Crystal record: AgCdSn8 (C222)

AgCdSn8 was built from PdCdSn8 (C2; itself made from AuSn4 by substitution) by replacing Pd by Ag.

How was it computed?
VASP relaxed the cell in PBEsol, with PBE PAW potentials (Ag, Cd, Sn_d), a 450 eV cutoff, Gaussian smearing of 0.1 eV. A copy was also relaxed with the machine-learned potential PET-OMat-S and LAK (VASP).

Computing times, on virtual CPUs of a shared server
Method | k-points | One run
PBEsol (VASP) | 6×6×5 | 2.4 min on 4 CPUs
LAK (VASP) | 6×6×5 | 3.5 min on 12 CPUs
PET-OMat-S | n/a | under 1 s on 1 CPU
One run is the wall time to compute the 10-atom cell from scratch, at fixed geometry with those k-points, plus any analysis of its bands, orbitals and charges, which differs between methods.

A machine-learned potential finds that this structure, once disturbed, distorts and gains at least 15 meV per atom. The density of states is a broadened average over interpolated bands, and can be 20% or more from the value at the Fermi level itself.

Where are the atoms?
The crystal is orthorhombic, C222 (No. 21), with a = 6.481 Å, b = 12.121 Å, c = 6.550 Å. Its sites are Ag 2a (0, 0, 0); Cd 2c (0, 1/2, 1/2); Sn 8l (0.331, 0.1343, 0.161), 8l (0.155, 0.1370, 0.676).

What does the calculation predict?
Formation energy (eV/atom): PBEsol gives 0.015, PET-OMat-S gives 0.060
Volume per atom (Å³): PBEsol gives 25.73, PET-OMat-S gives 27.36, LAK gives 29.40
Density of states at E_F (states/eV per atom): PBEsol gives 0.49, LAK gives 0.52

It has no band gap in PBEsol, and the states at the Fermi level are mainly Sn p.

What is known of its stability?
At 0 K, PET-OMat-S finds a vibration that is very soft or unstable.